Relaxed structures: PdAu3Cu2In3

One point defect at a time was put into PdAu3Cu2In3: Cu vacancy; Au-on-In antisite; Cu interstitial. The perfect cell has 27 atoms. Its lattice was held, and the atoms relaxed.

A neutral Cu vacancy in PdAu3Cu2In3 (P-62m), 27-atom cell, relaxed in r2SCAN:
{"group": "P-6", "cell": {"a": 7.628, "c": 9.251}, "sites": [["Au", "3k", 0.3879, 0.3866, 0.5], ["Au", "6l", 0.0144, 0.6193, 0.1678], ["Cu", "1c", "1/3", "2/3", 0], ["Cu", "2h", "1/3", "2/3", 0.3441], ["Cu", "2i", "2/3", "1/3", 0.3469], ["In", "3j", 0.3338, 0.0506, 0], ["In", "6l", 0.293, 0.0019, 0.3309], ["Pd", "1b", 0, 0, 0.5], ["Pd", "2g", 0, 0, 0.1578]]}

A neutral Cu vacancy in PdAu3Cu2In3 (P-62m), 27-atom cell, relaxed in PBEsol:
{"group": "P-6", "cell": {"a": 7.599, "c": 9.09}, "sites": [["Au", "3k", 0.3843, 0.3832, 0.5], ["Au", "6l", 0.0139, 0.6236, 0.1673], ["Cu", "1c", "1/3", "2/3", 0], ["Cu", "2h", "1/3", "2/3", 0.3439], ["Cu", "2i", "2/3", "1/3", 0.3447], ["In", "3j", 0.3328, 0.0449, 0], ["In", "6l", 0.2957, 0.0022, 0.3314], ["Pd", "1b", 0, 0, 0.5], ["Pd", "2g", 0, 0, 0.1584]]}

A neutral Au-on-In antisite in PdAu3Cu2In3 (P-62m), 27-atom cell, relaxed in r2SCAN:
{"group": "Amm2", "cell": {"a": 9.251, "b": 13.211, "c": 7.628}, "sites": [["Au", "2a", 0, 0, 0.6953], ["Au", "2b", 0.5, 0, 0.3958], ["Au", "4c", 0.1681, 0, 0.3808], ["Au", "4e", 0.5, 0.1913, 0.804], ["Au", "8f", 0.1666, 0.1952, 0.81], ["Cu", "4d", 0, 0.1622, 0.5024], ["Cu", "8f", 0.3388, 0.1683, 0.5017], ["In", "4c", 0.3199, 0, 0.7039], ["In", "4d", 0, 0.1499, 0.1438], ["In", "8f", 0.3344, 0.145, 0.1494], ["Pd", "2b", 0.5, 0, 0.9905], ["Pd", "4c", 0.1632, 0, 0.0023]]}

A neutral Au-on-In antisite in PdAu3Cu2In3 (P-62m), 27-atom cell, relaxed in PBEsol:
{"group": "Amm2", "cell": {"a": 9.09, "b": 13.162, "c": 7.599}, "sites": [["Au", "2a", 0, 0, 0.3915], ["Au", "2b", 0.5, 0, 0.6955], ["Au", "4c", 0.3323, 0, 0.3797], ["Au", "4d", 0, 0.1902, 0.8052], ["Au", "8f", 0.3338, 0.1928, 0.8101], ["Cu", "4e", 0.5, 0.1627, 0.5025], ["Cu", "8f", 0.1634, 0.1681, 0.501], ["In", "4c", 0.1787, 0, 0.7027], ["In", "4e", 0.5, 0.1503, 0.1457], ["In", "8f", 0.1659, 0.1463, 0.1497], ["Pd", "2a", 0, 0, 0.9922], ["Pd", "4c", 0.3366, 0, 0.0027]]}

A neutral Cu interstitial in PdAu3Cu2In3 (P-62m), 27-atom cell, relaxed in r2SCAN:
28
Lattice="7.6275 0 0 -3.8138 6.6056 0 0 0 9.2508" pbc="T T T"
Pd -0.018 0.045 0.059
Cu 3.797 2.248 0.782
Cu -0.018 4.449 1.36
In 2.272 0.182 1.556
In 6.346 1.959 1.556
In 2.77 4.599 1.556
Pd -0.017 0.044 3.084
Cu 3.794 2.245 3.084
Au 1.161 2.704 3.084
Au -2.12 4.298 3.084
Au 0.905 6.342 3.084
In 2.272 0.182 4.611
In 6.346 1.959 4.611
In 2.77 4.599 4.611
Cu -0.018 4.449 4.807
Cu 3.797 2.248 5.385
Pd -0.018 0.045 6.109
Au 1.341 2.614 6.21
Au -2.285 4.19 6.21
Au 0.891 6.542 6.21
In 2.208 0.076 7.709
In 6.47 1.957 7.709
Cu 3.795 2.247 7.709
Cu -0.018 4.448 7.709
In 2.71 4.708 7.709
Au 1.341 2.614 9.208
Au -2.285 4.19 9.208
Au 0.891 6.542 9.208

A neutral Cu interstitial in PdAu3Cu2In3 (P-62m), 27-atom cell, relaxed in PBEsol:
28
Lattice="7.5988 0 0 -3.7994 6.5808 0 0 0 9.0898" pbc="T T T"
Pd -0.018 0.045 0.049
Cu 3.781 2.238 0.768
Cu -0.018 4.432 1.353
In 2.272 0.176 1.527
In 6.323 1.962 1.527
In 2.751 4.577 1.527
Pd -0.018 0.045 3.03
Cu 3.783 2.239 3.03
Au 1.167 2.671 3.03
Au -2.134 4.287 3.03
Au 0.914 6.338 3.03
In 2.272 0.176 4.533
In 6.323 1.962 4.533
In 2.751 4.577 4.533
Cu -0.018 4.432 4.707
Cu 3.781 2.238 5.292
Pd -0.018 0.045 6.01
Au 1.326 2.591 6.092
Au -2.284 4.189 6.092
Au 0.905 6.516 6.092
In 2.216 0.077 7.575
In 6.436 1.963 7.575
Cu 3.782 2.238 7.575
Cu -0.018 4.432 7.575
In 2.693 4.675 7.575
Au 1.326 2.591 9.058
Au -2.284 4.189 9.058
Au 0.905 6.516 9.057
